Relaxed structures: InAl2Sb3

In InAl2Sb3, every Sb atom was replaced by P, As or Bi. Each began in the structure of InAl2Sb3, and the atoms and the lattice relaxed within its symmetry.

InAl2Bi3 (P3m1), relaxed in r2SCAN (VASP):
{"group": "P3m1", "cell": {"a": 4.605, "c": 11.29}, "sites": [["Al", "1b", "1/3", "2/3", 0.6614], ["Al", "1c", "2/3", "1/3", 0.3377], ["Bi", "1a", 0, 0, 0.2603], ["Bi", "1b", "1/3", "2/3", 0.9055], ["Bi", "1c", "2/3", "1/3", 0.5834], ["In", "1a", 0, 0, 0.0017]]}

InAl2Bi3 (P3m1), relaxed in PBE (CP2K):
{"group": "P3m1", "cell": {"a": 4.65, "c": 11.398}, "sites": [["Al", "1b", "1/3", "2/3", 0.6609], ["Al", "1c", "2/3", "1/3", 0.3384], ["Bi", "1a", 0, 0, 0.2612], ["Bi", "1b", "1/3", "2/3", 0.9046], ["Bi", "1c", "2/3", "1/3", 0.5834], ["In", "1a", 0, 0, 0.0015]]}

InAl2As3 (P3m1), held on the lattice of InAl2Sb3, relaxed in r2SCAN (VASP):
{"group": "P3m1", "cell": {"a": 4.458, "c": 10.93}, "sites": [["Al", "1b", "1/3", "2/3", 0.6622], ["Al", "1c", "2/3", "1/3", 0.3411], ["As", "1a", 0, 0, 0.2625], ["As", "1b", "1/3", "2/3", 0.903], ["As", "1c", "2/3", "1/3", 0.5833], ["In", "1a", 0, 0, 0.9979]]}
